RuCu3Al3 (R3m)

RuCu3Al3 was built from PtCu3Al3 (R3m; itself made from Cu by substitution) by replacing Pt by Ru.

Method
VASP relaxed the cell in r2SCAN, with PBE PAW potentials (Al, Cu, Ru_pv), a 500 eV cutoff, Gaussian smearing of 0.1 eV. A copy was also relaxed with the machine-learned potential PET-MAD-S 1.6.

Computing times, on virtual CPUs of a shared Intel Xeon server
Method | k-points | One run
r2SCAN (VASP) | 16×16×16 | 4.4 min on 16 CPUs
OFR2 (VASP) | 16×16×16 | 3.4 min on 8 CPUs
PET-MAD-S 1.6 | n/a | under 1 s on 1 CPU
One run is the wall time to compute the 7-atom cell from scratch, at fixed geometry with those k-points, plus any analysis of its bands, orbitals and charges, which differs between methods.

The density of states is a broadened average over interpolated bands, and can be 20% or more from the value at the Fermi level itself.

Properties
Formation energy (eV/atom): r2SCAN gives −0.045, PET-MAD-S 1.6 gives −0.030
Volume per atom (Å³): r2SCAN gives 13.46, PET-MAD-S 1.6 gives 13.45
Bulk modulus (GPa): PET-MAD-S 1.6 gives 123
Density of states at E_F (states/eV per atom): r2SCAN gives 0.47

It has no band gap in r2SCAN.

Stability
At 0 K, PET-MAD-S 1.6 finds no imaginary vibration at the zone centre.

Structure
The crystal is trigonal (R3m). Its primitive cell in JSON:
{"lattice_angstrom": [[1.3748, 2.3813, 0.0], [-1.3748, 2.3813, 0.0], [0.0, -1.5875, 14.3935]], "species": ["Al", "Al", "Al", "Cu", "Cu", "Cu", "Ru"], "fractional": [[0.0031, 0.0031, 0.0094], [0.283, 0.283, 0.849], [0.8557, 0.8557, 0.5672], [0.5699, 0.5699, 0.7096], [0.1426, 0.1426, 0.4278], [0.4305, 0.4305, 0.2916], [0.7151, 0.7151, 0.1454]]}